Relaxed structures: BaCaMnTe3

In BaCaMnTe3, one Te atom in 18 (6-fold site) was replaced by As, Sb or Bi. All runs used one cell of 36 atoms, in which the atoms and the lattice relaxed.

BaCaMnTe3 (Cmcm), spin-polarized, not the ground state, relaxed in r2SCAN:
{"group": "Cmcm", "cell": {"a": 4.594, "b": 15.189, "c": 11.814}, "sites": [["Ba", "4c", 0, 0.2474, 0.25], ["Ca", "4a", 0, 0, 0], ["Mn", "4c", 0, 0.4691, 0.75], ["Te", "4c", 0, 0.0741, 0.75], ["Te", "8f", 0, 0.3622, 0.567]]}

BaCaMnTe3 (Cmcm), spin-polarized, not the ground state, relaxed in PBEsol:
{"group": "Cmcm", "cell": {"a": 4.517, "b": 14.779, "c": 11.553}, "sites": [["Ba", "4c", 0, 0.2491, 0.25], ["Ca", "4a", 0, 0, 0], ["Mn", "4c", 0, 0.4666, 0.75], ["Te", "4c", 0, 0.0724, 0.75], ["Te", "8f", 0, 0.359, 0.5652]]}

As substituting for Te (6-fold site) in BaCaMnTe3 (Cmcm), 1 in 18, spin-polarized, not the ground state, relaxed in r2SCAN:
{"group": "Amm2", "cell": {"a": 11.728, "b": 13.712, "c": 15.101}, "sites": [["As", "2a", 0, 0, 0.2655], ["Ba", "2a", 0, 0, 0.5828], ["Ba", "2b", 0.5, 0, 0.084], ["Ba", "4d", 0, 0.1618, 0.0898], ["Ba", "4e", 0.5, 0.1655, 0.5836], ["Ca", "4c", 0.2422, 0, 0.3303], ["Ca", "8f", 0.249, 0.1673, 0.8342], ["Mn", "2a", 0, 0, 0.8657], ["Mn", "2b", 0.5, 0, 0.8015], ["Mn", "4d", 0, 0.1528, 0.3599], ["Mn", "4e", 0.5, 0.1661, 0.3], ["Te", "2b", 0.5, 0, 0.4041], ["Te", "4c", 0.1844, 0, 0.9727], ["Te", "4c", 0.3155, 0, 0.6949], ["Te", "4d", 0, 0.1684, 0.7623], ["Te", "4e", 0.5, 0.1675, 0.9063], ["Te", "8f", 0.1812, 0.1669, 0.4716], ["Te", "8f", 0.3157, 0.1672, 0.1933]]}

As substituting for Te (6-fold site) in BaCaMnTe3 (Cmcm), 1 in 18, spin-polarized, not the ground state, relaxed in PBEsol:
{"group": "Amm2", "cell": {"a": 11.481, "b": 13.476, "c": 14.687}, "sites": [["As", "2a", 0, 0, 0.2682], ["Ba", "2a", 0, 0, 0.5842], ["Ba", "2b", 0.5, 0, 0.0827], ["Ba", "4d", 0, 0.1616, 0.0918], ["Ba", "4e", 0.5, 0.1654, 0.5818], ["Ca", "4c", 0.2424, 0, 0.3306], ["Ca", "8f", 0.2493, 0.1672, 0.8342], ["Mn", "2a", 0, 0, 0.868], ["Mn", "2b", 0.5, 0, 0.7989], ["Mn", "4d", 0, 0.1534, 0.3624], ["Mn", "4e", 0.5, 0.1664, 0.2972], ["Te", "2b", 0.5, 0, 0.4017], ["Te", "4c", 0.1858, 0, 0.9758], ["Te", "4c", 0.3139, 0, 0.6917], ["Te", "4d", 0, 0.1684, 0.7643], ["Te", "4e", 0.5, 0.1674, 0.9046], ["Te", "8f", 0.1823, 0.1673, 0.4748], ["Te", "8f", 0.3141, 0.1674, 0.1901]]}

Sb substituting for Te (6-fold site) in BaCaMnTe3 (Cmcm), 1 in 18, spin-polarized, not the ground state, relaxed in r2SCAN:
{"group": "Amm2", "cell": {"a": 11.802, "b": 13.768, "c": 15.161}, "sites": [["Ba", "2a", 0, 0, 0.5802], ["Ba", "2b", 0.5, 0, 0.085], ["Ba", "4d", 0, 0.1655, 0.0832], ["Ba", "4e", 0.5, 0.1665, 0.5852], ["Ca", "4c", 0.249, 0, 0.3343], ["Ca", "8f", 0.2495, 0.1667, 0.8334], ["Mn", "2a", 0, 0, 0.8645], ["Mn", "2b", 0.5, 0, 0.802], ["Mn", "4d", 0, 0.1611, 0.3624], ["Mn", "4e", 0.5, 0.1663, 0.3017], ["Sb", "2a", 0, 0, 0.2592], ["Te", "2b", 0.5, 0, 0.4068], ["Te", "4c", 0.1836, 0, 0.971], ["Te", "4c", 0.3169, 0, 0.6951], ["Te", "4d", 0, 0.1669, 0.7608], ["Te", "4e", 0.5, 0.1671, 0.9068], ["Te", "8f", 0.1825, 0.1676, 0.4717], ["Te", "8f", 0.3173, 0.1663, 0.1953]]}

Sb substituting for Te (6-fold site) in BaCaMnTe3 (Cmcm), 1 in 18, spin-polarized, not the ground state, relaxed in PBEsol:
{"group": "Amm2", "cell": {"a": 11.546, "b": 13.532, "c": 14.735}, "sites": [["Ba", "2a", 0, 0, 0.5814], ["Ba", "2b", 0.5, 0, 0.0832], ["Ba", "4d", 0, 0.1655, 0.085], ["Ba", "4e", 0.5, 0.1666, 0.5835], ["Ca", "4c", 0.2491, 0, 0.3346], ["Ca", "8f", 0.2497, 0.1667, 0.8334], ["Mn", "2a", 0, 0, 0.8667], ["Mn", "2b", 0.5, 0, 0.7994], ["Mn", "4d", 0, 0.1617, 0.3653], ["Mn", "4e", 0.5, 0.1661, 0.2989], ["Sb", "2a", 0, 0, 0.262], ["Te", "2b", 0.5, 0, 0.4049], ["Te", "4c", 0.185, 0, 0.9742], ["Te", "4c", 0.3152, 0, 0.6918], ["Te", "4d", 0, 0.1671, 0.7626], ["Te", "4e", 0.5, 0.1672, 0.9048], ["Te", "8f", 0.1841, 0.1678, 0.4749], ["Te", "8f", 0.3156, 0.1662, 0.192]]}

Bi substituting for Te (6-fold site) in BaCaMnTe3 (Cmcm), 1 in 18, spin-polarized, not the ground state, relaxed in r2SCAN:
{"group": "Amm2", "cell": {"a": 11.805, "b": 13.782, "c": 15.231}, "sites": [["Ba", "2a", 0, 0, 0.5812], ["Ba", "2b", 0.5, 0, 0.085], ["Ba", "4d", 0, 0.1678, 0.0781], ["Ba", "4e", 0.5, 0.1676, 0.5872], ["Bi", "2a", 0, 0, 0.2522], ["Ca", "4c", 0.2521, 0, 0.338], ["Ca", "8f", 0.2492, 0.1667, 0.8331], ["Mn", "2a", 0, 0, 0.8629], ["Mn", "2b", 0.5, 0, 0.8025], ["Mn", "4d", 0, 0.1612, 0.3623], ["Mn", "4e", 0.5, 0.1656, 0.3032], ["Te", "2b", 0.5, 0, 0.4098], ["Te", "4c", 0.1836, 0, 0.9696], ["Te", "4c", 0.3173, 0, 0.6954], ["Te", "4d", 0, 0.1674, 0.7597], ["Te", "4e", 0.5, 0.1672, 0.907], ["Te", "8f", 0.1825, 0.1673, 0.4713], ["Te", "8f", 0.3172, 0.1648, 0.197]]}

Bi substituting for Te (6-fold site) in BaCaMnTe3 (Cmcm), 1 in 18, spin-polarized, not the ground state, relaxed in PBEsol:
{"group": "Amm2", "cell": {"a": 11.561, "b": 13.552, "c": 14.758}, "sites": [["Ba", "2a", 0, 0, 0.5806], ["Ba", "2b", 0.5, 0, 0.0834], ["Ba", "4d", 0, 0.167, 0.0826], ["Ba", "4e", 0.5, 0.167, 0.5841], ["Bi", "2a", 0, 0, 0.2588], ["Ca", "4c", 0.2508, 0, 0.3358], ["Ca", "8f", 0.2498, 0.1666, 0.8332], ["Mn", "2a", 0, 0, 0.8662], ["Mn", "2b", 0.5, 0, 0.7996], ["Mn", "4d", 0, 0.1644, 0.3665], ["Mn", "4e", 0.5, 0.166, 0.2995], ["Te", "2b", 0.5, 0, 0.4059], ["Te", "4c", 0.1846, 0, 0.9738], ["Te", "4c", 0.3156, 0, 0.6919], ["Te", "4d", 0, 0.1667, 0.762], ["Te", "4e", 0.5, 0.1671, 0.9049], ["Te", "8f", 0.1848, 0.1678, 0.4749], ["Te", "8f", 0.3159, 0.1657, 0.1927]]}
